Crystal record: BaNiSn2Ge (I4mm)

This crystal was modelled from SrNiSn2Ge (I4mm) by replacing Sr by Ba.

How was it computed?
The DFT code relaxed the cell in r2SCAN, with the DFT code's soft PAW datasets, plane waves to 500 eV, Gaussian smearing of 0.1 eV. A copy was also relaxed with PBEsol.

Computing times, on virtual CPUs of a shared AMD EPYC server
Method | k-points | One run
r2SCAN | 9×9×9 | 74 s on 1 CPU
PBEsol | 9×9×9 | 55 s on 1 CPU
r2SCAN+rVV10 | 9×9×9 | 51 s on 1 CPU
HSE06 | 7×7×7 | 84 s on 4 CPUs
HISS | 7×7×7 | 77 s on 4 CPUs
One run is the wall time to compute the 5-atom cell from scratch, at fixed geometry with those k-points, plus any analysis of its bands, orbitals and charges, which differs between methods.

The properties listed below are for a state with no moment on Ni. The plasma energy is the unscreened one, from the bands' slopes on the Fermi surface, which was sampled on a fine grid of its own, and not on the k-mesh. It is not the plasmon's energy, which is shifted by transitions between bands. Among metals that have been measured, Drude fits to optical data mostly come within 10% of such values for simple and noble metals. They are up to about 40% lower for transition metals and their compounds, and lower still for strongly correlated ones. The mean over directions is a root mean square. The resistivity is only the part that phonons cause in a perfect, ordered crystal, by the Boltzmann equation with harmonic phonons and no thermal expansion. In tests, half of 74 compounds measured 1.1 to 2 times r2SCAN's value, or 1.2 to 2.1 times PBEsol's, in part from their defects. A quarter measured more, carbides often several times as much, and a few about a third less than was computed. The mean over directions is the inverse of the mean conductivity, and is near a polycrystal's value.

Where are the atoms?
The crystal is tetragonal (I4mm). Its primitive cell in POSCAR format:
BaNiSn2Ge
1.0
-4.7083 0 0
0 4.7083 0
2.3541 -2.3541 -5.3503
Ni Ge Ba Sn
1 1 1 2
Direct
0.6462 0.6462 0.2924
0.4241 0.4241 0.8483
0.9985 0.9985 0.997
0.7517 0.2517 0.5035
0.2517 0.7517 0.5035

What does the calculation predict?
Property | r2SCAN | PBEsol
Formation energy (eV/atom) | −0.476 | −0.542
Volume per atom (Å³) | 23.72 | 22.99
Resistivity from phonons at 300 K (mean over directions), in μΩ cm | 26.2 | 22.6
Drude plasma energy (mean over directions), in eV | 3.98 | 4.04

It has no band gap in r2SCAN. It has none in HSE06 or HISS either.

What is known of its stability?
At 0 K, r2SCAN finds no imaginary vibration in a supercell of 135 atoms.